Computed properties of Ba2IrRhAs2F2 (P-4m2)

Ba2IrRhAs2F2 was derived from BaRhSbF (P4/nmm) by replacing 50% of the Rh by Ir in an ordered pattern, then replacing Sb by As.

Method
We optimised the atoms and lattice with plane-wave r2SCAN in VASP, keeping the symmetry. For comparison we relaxed it with PBEsol (GPAW) and the machine-learned potential PET-MAD-S 1.6.

Computing times, on virtual CPUs of a shared Intel Xeon server
Method | k-points | One run
r2SCAN (VASP) | 9×9×4 | not given
PBEsol (GPAW) | 9×9×4 | 2.7 min on 2 CPUs
PET-MAD-S 1.6 | n/a | under 1 s on 1 CPU
PBEsol+DMFT (w2dynamics) | 8×8×4 | not given
One run is the wall time to compute the 8-atom cell from scratch, at fixed geometry with those k-points, plus any analysis of its bands, orbitals and charges, which differs between methods. DMFT's k-points and times are for primitive cells, which can have fewer atoms, and one run covers its bands and all the iterations of its loop.

The density of states is a broadened average over interpolated bands, and can be 20% or more from the value at the Fermi level itself.

Structure
The crystal is tetragonal, P-4m2 (No. 115), with a = 4.144 Å, c = 9.506 Å. Its sites are F 1d (0, 0, 1/2), 1c (1/2, 1/2, 1/2); Ir 1a (0, 0, 0); Rh 1b (1/2, 1/2, 0); As 2g (1/2, 0, 0.141); Ba 2g (0, 1/2, 0.332).

Stability
At 0 K, PET-MAD-S 1.6 finds no imaginary vibration in a supercell of 32 atoms.

Properties
Property | r2SCAN | PBEsol | PET-MAD-S 1.6
Formation energy (eV/atom) | −2.121 | −1.886 | −2.122
Volume per atom (Å³) | 20.41 | 20.00 | 20.52
Bulk modulus (GPa) | n/a | n/a | 68
Density of states at E_F (states/eV per atom) | 0.49 | 0.48 | n/a

It has no band gap in r2SCAN, and the states at the Fermi level are mainly Rh d and Ir d. Dynamical mean-field theory (PBEsol+DMFT in w2dynamics; U = 4.5 eV and J = 0.67 eV on Rh d; a static U of 2 eV on As p and 12 eV on F p) describes the paramagnet at 600 K. Such results depend on U and J, and some true Mott insulators stay metals. The paramagnet is a Fermi liquid. It has a mass enhancement of 1.0 and no large unscreened d moment.